Ba2Zn4AlGaGe2 (Amm2)

Ba2Zn4AlGaGe2 was derived from BaZn2AlSn (I4mm) by replacing 50% of the Al by Ga in an ordered pattern, then replacing Sn by Ge.

The geometry is from r2SCAN (our DFT code, 500 eV cutoff) under symmetry constraints. Values from PBEsol (our DFT code), the machine-learned potential PET-MAD-S 1.6 and BEEF-vdW (VASP) follow a separate relaxation.

Computing times, on virtual CPUs of a shared Intel Xeon server
Method | k-points | One run
r2SCAN (our DFT code) | 6×6×5 | 2.7 min on 1 CPU
PBEsol (our DFT code) | 6×6×5 | 1.9 min on 1 CPU
BEEF-vdW (VASP) | 6×6×5 | not given
r2SCAN+rVV10 (our DFT code) | 6×6×5 | 1.8 min on 1 CPU
HSE06 (our DFT code) | 6×6×5 | 2.3 min on 6 CPUs
PET-MAD-S 1.6 | n/a | under 1 s on 1 CPU
One run is the wall time to compute the 10-atom cell from scratch, at fixed geometry with those k-points, plus any analysis of its bands, orbitals and charges, which differs between methods.

BEEF-vdW is a GGA with nonlocal correlation for dispersion forces, fitted with surface chemistry in mind. The density of states is a broadened average over interpolated bands, and can be 20% or more from the value at the Fermi level itself.

Formation energy (eV/atom): r2SCAN gives −0.397, PBEsol gives −0.374, PET-MAD-S 1.6 gives −0.401, BEEF-vdW gives −0.362
Volume per atom (Å³): r2SCAN gives 21.83, PBEsol gives 21.11, PET-MAD-S 1.6 gives 21.72, BEEF-vdW gives 22.89
Bulk modulus (GPa): PBEsol gives 59, PET-MAD-S 1.6 gives 53
Density of states at E_F (states/eV per atom): r2SCAN gives 0.34, PBEsol gives 0.37, BEEF-vdW gives 0.37
Shear modulus (GPa): PBEsol gives 39, PET-MAD-S 1.6 gives 34
Debye temperature from elasticity (K): PBEsol gives 302, PET-MAD-S 1.6 gives 284
Highest phonon at Γ (cm⁻¹): r2SCAN gives 275, PBEsol gives 284, PET-MAD-S 1.6 gives 276

It has no band gap in r2SCAN. It has none in HSE06 either.

At 0 K, r2SCAN finds no imaginary vibration at the zone centre.

The crystal is orthorhombic, Amm2 (No. 38), with a = 6.332 Å, b = 6.361 Å, c = 10.841 Å. Its sites are Ga 2b (1/2, 0, 0.8828); Al 2a (0, 0, 0.3817); Zn 8f (0.251, 0.253, 0.2567); Ge 2a (0, 0, 0.6242), 2b (1/2, 0, 0.1258); Ba 2a (0, 0, 0.0066), 2b (1/2, 0, 0.5054).